Relaxed structures: ZrPtNi4

In ZrPtNi4 at 2.5 GPa, every Pt atom was replaced by Co, Zn or Sn. Each began in the structure of ZrPtNi4, and the atoms and the lattice relaxed at 2.5 GPa within its symmetry.

ZrPtNi4 (F-43m), at 2.5 GPa, relaxed in vdW-DF2 (VASP):
{"group": "F-43m", "cell": {"a": 6.926}, "sites": [["Ni", "16e", 0.1245, 0.1245, 0.6245], ["Pt", "4c", 0.25, 0.25, 0.25], ["Zr", "4a", 0, 0, 0]]}

ZrPtNi4 (F-43m), at 2.5 GPa, relaxed in HSE12s (our DFT code):
{"group": "F-43m", "cell": {"a": 6.675}, "sites": [["Ni", "16e", 0.1242, 0.1242, 0.6242], ["Pt", "4c", 0.25, 0.25, 0.25], ["Zr", "4a", 0, 0, 0]]}

ZrCoNi4 (F-43m), at 2.5 GPa, spin-polarized, relaxed in r2SCAN (our DFT code):
{"group": "F-43m", "cell": {"a": 6.644}, "sites": [["Co", "4c", 0.25, 0.25, 0.25], ["Ni", "16e", 0.1239, 0.1239, 0.6239], ["Zr", "4a", 0, 0, 0]]}

ZrCoNi4 (F-43m), at 2.5 GPa, spin-polarized, relaxed in PBEsol (our DFT code):
{"group": "F-43m", "cell": {"a": 6.595}, "sites": [["Co", "4c", 0.25, 0.25, 0.25], ["Ni", "16e", 0.1239, 0.1239, 0.6239], ["Zr", "4a", 0, 0, 0]]}

ZrCoNi4 (F-43m), at 2.5 GPa, spin-polarized, relaxed in HSE06 (our DFT code):
{"group": "F-43m", "cell": {"a": 6.672}, "sites": [["Co", "4c", 0.25, 0.25, 0.25], ["Ni", "16e", 0.124, 0.124, 0.624], ["Zr", "4a", 0, 0, 0]]}

ZrCoNi4 (F-43m), at 2.5 GPa, spin-polarized, relaxed in HSE12s (our DFT code) (doubtful):
{"group": "F-43m", "cell": {"a": 6.711}, "sites": [["Co", "4c", 0.25, 0.25, 0.25], ["Ni", "16e", 0.1239, 0.1239, 0.6239], ["Zr", "4a", 0, 0, 0]]}

ZrZnNi4 (F-43m), at 2.5 GPa, relaxed in r2SCAN (our DFT code):
{"group": "F-43m", "cell": {"a": 6.682}, "sites": [["Ni", "16e", 0.1241, 0.1241, 0.6241], ["Zn", "4c", 0.25, 0.25, 0.25], ["Zr", "4a", 0, 0, 0]]}

ZrZnNi4 (F-43m), at 2.5 GPa, relaxed in PBEsol (our DFT code):
{"group": "F-43m", "cell": {"a": 6.656}, "sites": [["Ni", "16e", 0.1242, 0.1242, 0.6242], ["Zn", "4c", 0.25, 0.25, 0.25], ["Zr", "4a", 0, 0, 0]]}

ZrZnNi4 (F-43m), at 2.5 GPa, relaxed in HSE06 (our DFT code):
{"group": "F-43m", "cell": {"a": 6.687}, "sites": [["Ni", "16e", 0.1242, 0.1242, 0.6242], ["Zn", "4c", 0.25, 0.25, 0.25], ["Zr", "4a", 0, 0, 0]]}

ZrZnNi4 (F-43m), at 2.5 GPa, relaxed in HSE12s (our DFT code):
{"group": "F-43m", "cell": {"a": 6.672}, "sites": [["Ni", "16e", 0.1242, 0.1242, 0.6242], ["Zn", "4c", 0.25, 0.25, 0.25], ["Zr", "4a", 0, 0, 0]]}

ZrSnNi4 (F-43m), at 2.5 GPa, relaxed in r2SCAN (our DFT code):
{"group": "F-43m", "cell": {"a": 6.836}, "sites": [["Ni", "16e", 0.1252, 0.1252, 0.6252], ["Sn", "4c", 0.25, 0.25, 0.25], ["Zr", "4a", 0, 0, 0]]}

ZrSnNi4 (F-43m), at 2.5 GPa, relaxed in PBEsol (our DFT code):
{"group": "F-43m", "cell": {"a": 6.806}, "sites": [["Ni", "16e", 0.1253, 0.1253, 0.6253], ["Sn", "4c", 0.25, 0.25, 0.25], ["Zr", "4a", 0, 0, 0]]}

ZrSnNi4 (F-43m), at 2.5 GPa, relaxed in vdW-DF2 (VASP):
{"group": "F-43m", "cell": {"a": 7.069}, "sites": [["Ni", "16e", 0.1256, 0.1256, 0.6256], ["Sn", "4c", 0.25, 0.25, 0.25], ["Zr", "4a", 0, 0, 0]]}

ZrSnNi4 (F-43m), at 2.5 GPa, relaxed in HSE06 (our DFT code):
{"group": "F-43m", "cell": {"a": 6.827}, "sites": [["Ni", "16e", 0.1255, 0.1255, 0.6255], ["Sn", "4c", 0.25, 0.25, 0.25], ["Zr", "4a", 0, 0, 0]]}

ZrSnNi4 (F-43m), at 2.5 GPa, relaxed in HSE12s (our DFT code):
{"group": "F-43m", "cell": {"a": 6.813}, "sites": [["Ni", "16e", 0.1255, 0.1255, 0.6255], ["Sn", "4c", 0.25, 0.25, 0.25], ["Zr", "4a", 0, 0, 0]]}
